Relaxed structures: Bi2S3

Biaxial strain was applied to Bi2S3 in the (001) plane. Positive strain is tensile. The atoms and the rest of the lattice relaxed, so that the only stress is the imposed one.

Bi2S3 (Pnma), -2.4% biaxial strain in the (001) plane, relaxed in r2SCAN+D3(BJ) (VASP):
{"group": "Pnma", "cell": {"a": 11.079, "b": 3.886, "c": 11.267}, "sites": [["Bi", "4c", 0.012, 0.25, 0.324], ["Bi", "4c", 0.1637, 0.75, 0.0326], ["S", "4c", 0.0509, 0.25, 0.8717], ["S", "4c", 0.1228, 0.75, 0.4431], ["S", "4c", 0.2175, 0.25, 0.1941]]}

Bi2S3 (Pnma), -2.4% biaxial strain in the (001) plane, relaxed in PBE+D3(BJ) (Quantum ESPRESSO):
{"group": "Pnma", "cell": {"a": 10.858, "b": 3.881, "c": 11.164}, "sites": [["Bi", "4c", 0.0031, 0.25, 0.3236], ["Bi", "4c", 0.1694, 0.75, 0.0308], ["S", "4c", 0.0524, 0.25, 0.8703], ["S", "4c", 0.1234, 0.75, 0.4435], ["S", "4c", 0.2212, 0.25, 0.196]]}

Bi2S3 (Pnma), -1.2% biaxial strain in the (001) plane, relaxed in r2SCAN+D3(BJ) (VASP):
{"group": "Pnma", "cell": {"a": 11.215, "b": 3.934, "c": 11.164}, "sites": [["Bi", "4c", 0.0127, 0.25, 0.3249], ["Bi", "4c", 0.1622, 0.75, 0.0327], ["S", "4c", 0.05, 0.25, 0.8715], ["S", "4c", 0.1223, 0.75, 0.443], ["S", "4c", 0.2159, 0.25, 0.1938]]}

Bi2S3 (Pnma), -1.2% biaxial strain in the (001) plane, relaxed in PBE+D3(BJ) (Quantum ESPRESSO):
{"group": "Pnma", "cell": {"a": 10.991, "b": 3.929, "c": 11.056}, "sites": [["Bi", "4c", 0.0044, 0.25, 0.3242], ["Bi", "4c", 0.168, 0.75, 0.0311], ["S", "4c", 0.0515, 0.25, 0.8703], ["S", "4c", 0.1231, 0.75, 0.443], ["S", "4c", 0.22, 0.25, 0.1959]]}

Bi2S3 (Pnma), +1.2% biaxial strain in the (001) plane, relaxed in r2SCAN+D3(BJ) (VASP):
{"group": "Pnma", "cell": {"a": 11.488, "b": 4.029, "c": 10.985}, "sites": [["Bi", "4c", 0.0145, 0.25, 0.3264], ["Bi", "4c", 0.1588, 0.75, 0.033], ["S", "4c", 0.0485, 0.25, 0.871], ["S", "4c", 0.121, 0.75, 0.4425], ["S", "4c", 0.2125, 0.25, 0.1926]]}

Bi2S3 (Pnma), +1.2% biaxial strain in the (001) plane, relaxed in PBE+D3(BJ) (Quantum ESPRESSO):
{"group": "Pnma", "cell": {"a": 11.258, "b": 4.024, "c": 10.855}, "sites": [["Bi", "4c", 0.0065, 0.25, 0.3253], ["Bi", "4c", 0.1653, 0.75, 0.0317], ["S", "4c", 0.0498, 0.25, 0.8703], ["S", "4c", 0.1221, 0.75, 0.4422], ["S", "4c", 0.2173, 0.25, 0.1954]]}

Bi2S3 (Pnma), +2.4% biaxial strain in the (001) plane, relaxed in r2SCAN+D3(BJ) (VASP):
{"group": "Pnma", "cell": {"a": 11.624, "b": 4.077, "c": 10.902}, "sites": [["Bi", "4c", 0.0154, 0.25, 0.3271], ["Bi", "4c", 0.157, 0.75, 0.0332], ["S", "4c", 0.0479, 0.25, 0.8707], ["S", "4c", 0.1201, 0.75, 0.4423], ["S", "4c", 0.2107, 0.25, 0.192]]}

Bi2S3 (Pnma), +2.4% biaxial strain in the (001) plane, relaxed in PBE+D3(BJ) (Quantum ESPRESSO):
{"group": "Pnma", "cell": {"a": 11.392, "b": 4.072, "c": 10.769}, "sites": [["Bi", "4c", 0.008, 0.25, 0.3258], ["Bi", "4c", 0.1635, 0.75, 0.0319], ["S", "4c", 0.0492, 0.25, 0.8701], ["S", "4c", 0.1215, 0.75, 0.4418], ["S", "4c", 0.2158, 0.25, 0.1949]]}

Bi2S3 (Pnma), +2.4% biaxial strain in the (001) plane, other dimensions held, relaxed in r2SCAN+D3(BJ) (VASP):
{"group": "Pnma", "cell": {"a": 11.624, "b": 4.077, "c": 11.075}, "sites": [["Bi", "4c", 0.0174, 0.25, 0.3269], ["Bi", "4c", 0.1552, 0.75, 0.0336], ["S", "4c", 0.0487, 0.25, 0.8715], ["S", "4c", 0.1197, 0.75, 0.4418], ["S", "4c", 0.2097, 0.25, 0.1906]]}

Bi2S3 (Pnma), +2.4% biaxial strain in the (001) plane, other dimensions held, relaxed in PBE+D3(BJ) (Quantum ESPRESSO):
{"group": "Pnma", "cell": {"a": 11.392, "b": 4.072, "c": 10.947}, "sites": [["Bi", "4c", 0.0101, 0.25, 0.326], ["Bi", "4c", 0.1615, 0.75, 0.0324], ["S", "4c", 0.0498, 0.25, 0.8704], ["S", "4c", 0.1209, 0.75, 0.442], ["S", "4c", 0.2148, 0.25, 0.1931]]}
